Sc2CoSi2 (C2/m)

The starting structure is Materials Project mp-9902.

Method
VASP relaxed the atoms and the lattice in PBE, with PBE PAW potentials (Si, Sc_sv, Co), a 520 eV cutoff, Gaussian smearing of 0.1 eV and 7×7×3 k-points along the computed cell's own vectors. The spins are collinear and spin–orbit coupling is left out, so no moment has an orbital part. An atom's moment is the part within a sphere round it, so the atoms' moments needn't add up to the cell's.

Computing times, on virtual CPUs of a shared Intel Xeon server
Method | k-points | Work | Runs | Total CPU time
PBE (VASP) | 7×7×3 | 1 cell of 10 atoms, relaxed | 5 | 2.9 h
A total includes any relaxation, mostly from another method's geometry, and further runs for band edges, spin states, other properties or references, whose cells and meshes can differ.

The PBE formation energy is against the pure elements, each relaxed by the same method, and has no fitted corrections. In a test on known compounds, such values lay typically 0.05 eV per atom from measured enthalpies, and over 0.18 in one case of ten. It doesn't show whether the crystal is stable against other compounds.

Results
Net spin moment of the 10-atom cell: PBE gives 0.00 μB
Formation energy: PBE gives −0.839 eV/atom
Volume: PBE gives 16.16 Å³ per atom

In PBE the state given has no atom with a moment of 0.1 μB or more, and no gap or one of under 0.1 eV. Its spins started with sizes of 2.5 μB on Co. The crystal was first relaxed from a start with parallel spins, and two other patterns of signs were then tried at that geometry. Both ended with much the same moments as the first. An order that wasn't tried may lie lower. The relaxation kept the symmetry of the atoms and their starting spins. Any distortions of under 0.02 Å were then averaged out.

Structure
The crystal is monoclinic (C2/m). Its 10-atom cell in POSCAR format:
Sc2CoSi2
1.0
4.9388 -1.9782 0.0058
4.9388 1.9782 0.0058
-4.5552 0 8.2644
Si Sc Co
4 4 2
Direct
0.988 0.988 0.1252
0.145 0.145 0.5694
0.012 0.012 0.8748
0.855 0.855 0.4306
0.3159 0.3159 0.895
0.4999 0.4999 0.3279
0.6841 0.6841 0.105
0.5001 0.5001 0.6721
0.7743 0.7743 0.6245
0.2257 0.2257 0.3755

Spin moments in μB, in the same order of atoms:
PBE: 0.00 0.00 0.00 0.00 0.00 0.00 0.00 0.00 0.00 0.00